Relaxed structures: MgPt5As

In MgPt5As, every Pt atom was replaced by Pd or Au. Each began in the structure of MgPt5As, and the atoms and the lattice relaxed within its symmetry.

MgPt5As (P4/mmm), relaxed in r2SCAN+D3(BJ) (our DFT code):
{"group": "P4/mmm", "cell": {"a": 3.928, "c": 7.091}, "sites": [["As", "1d", 0.5, 0.5, 0.5], ["Mg", "1a", 0, 0, 0], ["Pt", "1c", 0.5, 0.5, 0], ["Pt", "4i", 0, 0.5, 0.2792]]}

MgPt5As (P4/mmm), relaxed in HSE06 (our DFT code):
{"group": "P4/mmm", "cell": {"a": 3.94, "c": 7.093}, "sites": [["As", "1d", 0.5, 0.5, 0.5], ["Mg", "1a", 0, 0, 0], ["Pt", "1c", 0.5, 0.5, 0], ["Pt", "4i", 0, 0.5, 0.2819]]}

MgPt5As (P4/mmm), relaxed in vdW-DF-C09 (SIESTA):
{"group": "P4/mmm", "cell": {"a": 3.944, "c": 7.15}, "sites": [["As", "1d", 0.5, 0.5, 0.5], ["Mg", "1a", 0, 0, 0], ["Pt", "1c", 0.5, 0.5, 0], ["Pt", "4i", 0, 0.5, 0.2755]]}

MgPd5As (P4/mmm), relaxed in PBEsol (our DFT code):
{"group": "P4/mmm", "cell": {"a": 3.948, "c": 6.928}, "sites": [["As", "1d", 0.5, 0.5, 0.5], ["Mg", "1a", 0, 0, 0], ["Pd", "1c", 0.5, 0.5, 0], ["Pd", "4i", 0, 0.5, 0.2854]]}

MgPd5As (P4/mmm), relaxed in r2SCAN+D3(BJ) (our DFT code):
{"group": "P4/mmm", "cell": {"a": 3.947, "c": 6.939}, "sites": [["As", "1d", 0.5, 0.5, 0.5], ["Mg", "1a", 0, 0, 0], ["Pd", "1c", 0.5, 0.5, 0], ["Pd", "4i", 0, 0.5, 0.2844]]}

MgPd5As (P4/mmm), relaxed in HSE06 (our DFT code):
{"group": "P4/mmm", "cell": {"a": 3.983, "c": 6.919}, "sites": [["As", "1d", 0.5, 0.5, 0.5], ["Mg", "1a", 0, 0, 0], ["Pd", "1c", 0.5, 0.5, 0], ["Pd", "4i", 0, 0.5, 0.2881]]}

MgAu5As (P4/mmm), relaxed in r2SCAN+D3(BJ) (our DFT code):
{"group": "P4/mmm", "cell": {"a": 4.107, "c": 7.557}, "sites": [["As", "1d", 0.5, 0.5, 0.5], ["Au", "1c", 0.5, 0.5, 0], ["Au", "4i", 0, 0.5, 0.2645], ["Mg", "1a", 0, 0, 0]]}

MgAu5As (P4/mmm), relaxed in HSE06 (our DFT code):
{"group": "P4/mmm", "cell": {"a": 4.232, "c": 7.278}, "sites": [["As", "1d", 0.5, 0.5, 0.5], ["Au", "1c", 0.5, 0.5, 0], ["Au", "4i", 0, 0.5, 0.2675], ["Mg", "1a", 0, 0, 0]]}

MgAu5As (P4/mmm), relaxed in vdW-DF-C09 (SIESTA):
{"group": "P4/mmm", "cell": {"a": 4.167, "c": 7.47}, "sites": [["As", "1d", 0.5, 0.5, 0.5], ["Au", "1c", 0.5, 0.5, 0], ["Au", "4i", 0, 0.5, 0.2648], ["Mg", "1a", 0, 0, 0]]}

MgAu5As (P4/mmm), held on the lattice of MgPt5As, relaxed in r2SCAN (our DFT code):
{"group": "P4/mmm", "cell": {"a": 3.947, "c": 7.13}, "sites": [["As", "1d", 0.5, 0.5, 0.5], ["Au", "1c", 0.5, 0.5, 0], ["Au", "4i", 0, 0.5, 0.2697], ["Mg", "1a", 0, 0, 0]]}

MgAu5As (P4/mmm), held on the lattice of MgPt5As, relaxed in PBEsol (our DFT code):
{"group": "P4/mmm", "cell": {"a": 3.933, "c": 7.078}, "sites": [["As", "1d", 0.5, 0.5, 0.5], ["Au", "1c", 0.5, 0.5, 0], ["Au", "4i", 0, 0.5, 0.2705], ["Mg", "1a", 0, 0, 0]]}

MgAu5As (P4/mmm), held on the lattice of MgPt5As, relaxed in r2SCAN+D3(BJ) (our DFT code):
{"group": "P4/mmm", "cell": {"a": 3.928, "c": 7.091}, "sites": [["As", "1d", 0.5, 0.5, 0.5], ["Au", "1c", 0.5, 0.5, 0], ["Au", "4i", 0, 0.5, 0.2702], ["Mg", "1a", 0, 0, 0]]}

MgAu5As (P4/mmm), held on the lattice of MgPt5As, relaxed in HSE06 (our DFT code):
{"group": "P4/mmm", "cell": {"a": 3.94, "c": 7.093}, "sites": [["As", "1d", 0.5, 0.5, 0.5], ["Au", "1c", 0.5, 0.5, 0], ["Au", "4i", 0, 0.5, 0.2713], ["Mg", "1a", 0, 0, 0]]}
